Tetragonal ScTaMn4 from first principles

ScTaMn4 was modelled from ScZrCu4 (P4/mmm) by replacing Zr by Ti, then replacing Cu by Mn, then replacing Ti by Ta.

Method
VASP relaxed the cell in PBEsol, with PBE PAW potentials (Sc_sv, Mn_pv, Ta_pv), a 500 eV cutoff, Gaussian smearing of 0.1 eV. A copy was also relaxed with the machine-learned potential PET-OMat-S.

Computing times, on virtual CPUs of a shared Intel Xeon server
Method | k-points | One run
PBEsol (VASP) | 13×13×4 | 1.9 min on 6 CPUs
OFR2 (VASP) | 13×13×4 | 9.9 min on 16 CPUs
PET-OMat-S | n/a | under 1 s on 1 CPU
One run is the wall time to compute the 6-atom cell from scratch, at fixed geometry with those k-points, plus any analysis of its bands, orbitals and charges, which differs between methods.

The formation energy's elemental references include antiferromagnetic fcc Mn. The density of states is a broadened average over interpolated bands, and can be 20% or more from the value at the Fermi level itself. Bulk ScTaMn4 was computed with parallel spins. At its relaxed geometry under PBEsol, one antiparallel start ends within 15 meV per magnetic atom, so the true order is left open.

Properties
Property | PBEsol | PET-OMat-S
Formation energy (eV/atom) | 0.047 | −0.006
Spin moment per atom (μB) | 0.34 | n/a
Volume per atom (Å³) | 13.36 | 14.25
Bulk modulus (GPa) | n/a | 99
Density of states at E_F (states/eV per atom) | 1.18 | n/a

It has no band gap in PBEsol, and the states at the Fermi level are mainly Mn d. r2SCAN in the program VASP has no result, as it relaxes the crystal to another structure.

Stability
At 0 K, PET-OMat-S finds no imaginary vibration in a supercell of 24 atoms. In PBEsol it is unstable against its elements.

Structure
The crystal is tetragonal (P4/mmm). Its primitive cell in extended XYZ format, in Å:
6
Lattice="2.9208 0 0 0 2.9208 0 0 0 9.3963" pbc="T T T"
Sc 0 0 0
Mn 0 0 3.127
Mn 0 0 6.269
Mn 1.46 1.46 1.89
Mn 1.46 1.46 7.507
Ta 1.46 1.46 4.698